Orthorhombic Al3P2As from first principles

Al3P2As was derived from In3P2As (Immm; itself made from InP by substitution) by replacing In by Al.

How was it computed?
r2SCAN: meta-GGA DFT (VASP), gave the structure
SevenNet-l3i5: machine-learned potential, relaxed for itself

Computing times, on virtual CPUs of a shared Intel Xeon server
Method | k-points | One run
r2SCAN (VASP) | 9×9×9 | not given
r2SCAN (GPAW) | 9×9×9 | 3.3 min on 8 CPUs
rSCAN (VASP) | 9×9×9 | not given
mBEEF (VASP) | 9×9×9 | not given
HSE06 (VASP) | 8×8×8 | not given
SevenNet-l3i5 | n/a | under 1 s on 1 CPU
One run is the wall time to compute the 6-atom cell from scratch, at fixed geometry with those k-points, plus any analysis of its bands, orbitals and charges, which differs between methods. HSE06 (VASP) takes its exact exchange from every second k-point along each axis.

The formation energy's elemental references include orthorhombic P. The density of states is a broadened average over interpolated bands, and can be 20% or more from the value at the Fermi level itself.

Where are the atoms?
The crystal is orthorhombic (Immm). Its primitive cell in JSON:
{"lattice_angstrom": [[-3.5916, 0.0, 0.0], [0.0, 5.1187, 0.0], [1.7958, -2.5594, -5.4597]], "species": ["P", "P", "As", "Al", "Al", "Al"], "fractional": [[0.6649, 0.1649, 0.3298], [0.3351, 0.8351, 0.6702], [0.0, 0.5, 0.0], [0.0, 0.0, 0.0], [0.3227, 0.3227, 0.6453], [0.6773, 0.6773, 0.3547]]}

What is known of its stability?
At 0 K, SevenNet-l3i5 finds no imaginary vibration in a supercell of 48 atoms.

What does the calculation predict?
Property | Method and value
Formation energy (eV/atom) | r2SCAN gives −0.335, SevenNet-l3i5 gives −0.310
Volume per atom (Å³) | r2SCAN gives 16.73, SevenNet-l3i5 gives 16.80
Bulk modulus (GPa) | SevenNet-l3i5 gives 89
Density of states at E_F (states/eV per atom) | r2SCAN gives 0.29

It has no band gap in r2SCAN, and the states at the Fermi level are mainly P p and As p. It has none in HSE06 either. RPA@r2SCAN in the program VASP has no result, as it didn't converge within the allowed steps.